Crystal record: W2CoNi (I4/mmm)

This crystal was built from Mo2CoNi (I4/mmm) by replacing Mo by W.

Method
VASP relaxed the cell in PBEsol, with PBE PAW potentials (Co, Ni, W_sv), a 450 eV cutoff, Gaussian smearing of 0.1 eV. That geometry also served for the hybrid HSE06 (our DFT code). A copy was also relaxed with the machine-learned potential SevenNet-l3i5 and r2SCAN (our DFT code).

Computing times, on virtual CPUs of a shared AMD EPYC server
Method | k-points | One run
PBEsol (VASP) | 14×14×14 | not given
r2SCAN (our DFT code) | 14×14×14 | 1.7 min on 4 CPUs
HSE06 (our DFT code) | 13×13×13 | 48 s on 16 CPUs
RPA@PBEsol (VASP) | n/a | not given
SevenNet-l3i5 | n/a | under 1 s on 1 CPU
PBEsol+DMFT (w2dynamics) | 10×10×10 | not given
One run is the wall time to compute the 4-atom cell from scratch, at fixed geometry with those k-points, plus any analysis of its bands, orbitals and charges, which differs between methods. The RPA's time for a cell covers about twenty starts of its program, on the primitive cell and several k-meshes, which count as one run. DMFT's k-points and times are for primitive cells, which can have fewer atoms, and one run covers its bands and all the iterations of its loop.

HSE06 tends to make a metal's bands too wide and its moments too large, so a GGA is often nearer to measurement. The density of states is a broadened average over interpolated bands, and can be 20% or more from the value at the Fermi level itself. The spins were started parallel, and another order may lie lower.

Structure
The crystal is tetragonal (I4/mmm). Its primitive cell in fractional coordinates:
a, b, c = 4.534, 4.534, 4.534 Å; α, β, γ = 131.36°, 131.36°, 71.24°
Co 0 0 0
Ni 0.5 0.5 0
W 0.75 0.25 0.5
W 0.25 0.75 0.5

Stability
At 0 K, PBEsol in our DFT code finds no imaginary vibration at the zone centre, though SevenNet-l3i5 finds it unstable, with imaginary vibration in a supercell of 32 atoms (down to 55i cm⁻¹). In PBEsol it is unstable against its elements. The RPA's numerical error is about 5 meV per atom in a crystal with a clear gap and 15 in one without (40 in a magnetic metal), or at times three times that, so it doesn't resolve smaller differences. Its formation energies count from magnetic elements whose own energies can be 0.1 to 0.2 eV per atom off. In RPA@PBEsol (VASP), at the PBEsol geometry and so with some strain energy, this crystal's formation energy from the elements is 0.125 eV/atom.

Properties
Property | Method and value
Formation energy (eV/atom) | PBEsol gives 0.039, SevenNet-l3i5 gives 0.057
Spin moment per atom (μB) | PBEsol gives 0.05, HSE06 gives 0.28, r2SCAN gives 0.27
Volume per atom (Å³) | PBEsol gives 12.85, SevenNet-l3i5 gives 13.23
Bulk modulus (GPa) | SevenNet-l3i5 gives 249
Density of states within 0.4 eV of E_F (states/eV per atom) | PBEsol gives 0.84, HSE06 gives 0.47, r2SCAN gives 0.63
Shear modulus (GPa) | SevenNet-l3i5 gives 64

It has no band gap in PBEsol, and the states at the Fermi level are mainly Co d and W d. It has none in HSE06 either. The force field EAM has no result, as it relaxes the crystal to another structure. Dynamical mean-field theory (PBEsol+DMFT in w2dynamics; U = 7.3 eV and J = 0.88 eV on Co d; U = 8.5 eV and J = 0.93 eV on Ni d) describes the paramagnet at 600 K. Such results depend on U and J. The paramagnet is a Fermi liquid. It has a mass enhancement of 1.4 and no large unscreened d moment.